ZrTi2VN4 (R-3m)

The starting structure is that of ZrN (Fm-3m), with 1/2 of the Zr replaced by Ti and 1/4 of the Zr replaced by V in one ordered arrangement.

How was it computed?
The geometry is from r2SCAN (our DFT code, 500 eV cutoff) under symmetry constraints. Single-point runs followed with the hybrid HSE06 (our DFT code). Values from PBEsol (our DFT code) follow a separate relaxation.

Computing times, on virtual CPUs of a shared AMD EPYC server
Method | k-points | One run
r2SCAN (our DFT code) | 15×15×15 | 1.7 min on 1 CPU
r2SCAN (VASP) | 15×15×15 | not given
PBEsol (our DFT code) | 15×15×15 | 66 s on 1 CPU
HSE06 (our DFT code) | 14×14×14 | 51 s on 16 CPUs
HISS (our DFT code) | 14×14×14 | 63 s on 16 CPUs
One run is the wall time to compute the 8-atom cell from scratch, at fixed geometry with those k-points, plus any analysis of its bands, orbitals and charges, which differs between methods.

HSE06 tends to make a metal's bands too wide and its moments too large, so a GGA is often nearer to measurement. The density of states is a broadened average over interpolated bands, and can be 20% or more from the value at the Fermi level itself.

Where are the atoms?
The crystal is trigonal (R-3m). Its primitive cell in JSON:
{"lattice_angstrom": [[1.5177, 2.6288, 0.0], [-1.5177, 2.6288, 0.0], [0.0, -1.7525, 9.912]], "species": ["N", "N", "N", "N", "Ti", "Ti", "V", "Zr"], "fractional": [[0.6188, 0.6188, 0.8563], [0.8723, 0.8723, 0.6169], [0.1277, 0.1277, 0.3831], [0.3812, 0.3812, 0.1437], [0.2453, 0.2453, 0.736], [0.7547, 0.7547, 0.264], [0.5, 0.5, 0.5], [0.0, 0.0, 0.0]]}

What does the calculation predict?
Property | Method and value
Formation energy (eV/atom) | r2SCAN gives −1.699, PBEsol gives −1.690
Volume per atom (Å³) | r2SCAN gives 9.89, PBEsol gives 9.68
Bulk modulus (GPa) | PBEsol gives 297
Density of states at E_F (states/eV per atom) | r2SCAN gives 0.47, HSE06 gives 0.35, PBEsol gives 0.46

It has no band gap in r2SCAN, and the states at the Fermi level are mainly V d and Ti d. It has none in HSE06 or HISS either. PBEsol+DMFT in the program w2dynamics has no result, as it moved more charge than its fixed density allows.

What is known of its stability?
At 0 K, PBEsol finds no imaginary vibration at the zone centre.